Relaxed structures: BeZnSeTe

A uniaxial stress strained BeZnSeTe along [1-100]. Positive strain is tensile. Indices refer to the conventional cell of the ordered crystal (R3m). The atoms and the rest of the lattice relaxed, so that the only stress is the imposed one.

BeZnSeTe (R3m), +1.5% uniaxial strain along [1-100], relaxed in r2SCAN (VASP):
{"group": "Cm", "cell": {"a": 7.047, "b": 3.99, "c": 6.927, "beta": 110.18}, "sites": [["Be", "2a", 0.2452, 0, 0.7338], ["Se", "2a", 0.1298, 0, 0.3919], ["Te", "2a", 0.1196, 0.5, 0.8598], ["Zn", "2a", 0.2555, 0.5, 0.2645]]}

BeZnSeTe (R3m), +1.5% uniaxial strain along [1-100], relaxed in PBEsol (Quantum ESPRESSO):
{"group": "Cm", "cell": {"a": 6.99, "b": 3.957, "c": 6.876, "beta": 110.17}, "sites": [["Be", "2a", 0.2546, 0.5, 0.2655], ["Se", "2a", 0.3701, 0.5, 0.6079], ["Te", "2a", 0.381, 0, 0.1412], ["Zn", "2a", 0.2443, 0, 0.7354]]}

BeZnSeTe (R3m), +3% uniaxial strain along [1-100], relaxed in r2SCAN (VASP):
{"group": "Cm", "cell": {"a": 7.151, "b": 3.974, "c": 6.934, "beta": 110.77}, "sites": [["Be", "2a", 0.2547, 0.5, 0.2659], ["Se", "2a", 0.3709, 0.5, 0.6086], ["Te", "2a", 0.3813, 0, 0.1408], ["Zn", "2a", 0.2431, 0, 0.7348]]}

BeZnSeTe (R3m), +3% uniaxial strain along [1-100], relaxed in PBEsol (Quantum ESPRESSO):
{"group": "Cm", "cell": {"a": 7.093, "b": 3.941, "c": 6.884, "beta": 110.79}, "sites": [["Be", "2a", 0.2541, 0.5, 0.2652], ["Se", "2a", 0.3711, 0.5, 0.6085], ["Te", "2a", 0.3816, 0, 0.1417], ["Zn", "2a", 0.2432, 0, 0.7346]]}

BeZnSeTe (R3m), +4.5% uniaxial strain along [1-100], relaxed in r2SCAN (VASP):
{"group": "Cm", "cell": {"a": 7.255, "b": 3.96, "c": 6.941, "beta": 111.33}, "sites": [["Be", "2a", 0.2457, 0, 0.7344], ["Se", "2a", 0.1284, 0, 0.3909], ["Te", "2a", 0.1184, 0.5, 0.8588], ["Zn", "2a", 0.2576, 0.5, 0.2659]]}

BeZnSeTe (R3m), +4.5% uniaxial strain along [1-100], relaxed in PBEsol (Quantum ESPRESSO):
{"group": "Cm", "cell": {"a": 7.197, "b": 3.926, "c": 6.89, "beta": 111.37}, "sites": [["Be", "2a", 0.2536, 0.5, 0.2648], ["Se", "2a", 0.3719, 0.5, 0.6091], ["Te", "2a", 0.3822, 0, 0.1422], ["Zn", "2a", 0.2423, 0, 0.7338]]}

BeZnSeTe (R3m), +4.5% uniaxial strain along [1-100], other dimensions held, relaxed in r2SCAN (VASP):
{"group": "Cm", "cell": {"a": 7.255, "b": 4.008, "c": 6.954, "beta": 110.35}, "sites": [["Be", "2a", 0.2553, 0.5, 0.2661], ["Se", "2a", 0.3707, 0.5, 0.6087], ["Te", "2a", 0.382, 0, 0.1409], ["Zn", "2a", 0.2421, 0, 0.7343]]}

BeZnSeTe (R3m), +4.5% uniaxial strain along [1-100], other dimensions held, relaxed in PBEsol (Quantum ESPRESSO):
{"group": "Cm", "cell": {"a": 7.197, "b": 3.976, "c": 6.903, "beta": 110.34}, "sites": [["Be", "2a", 0.2545, 0.5, 0.2653], ["Se", "2a", 0.3709, 0.5, 0.6088], ["Te", "2a", 0.3826, 0, 0.1419], ["Zn", "2a", 0.2419, 0, 0.7341]]}
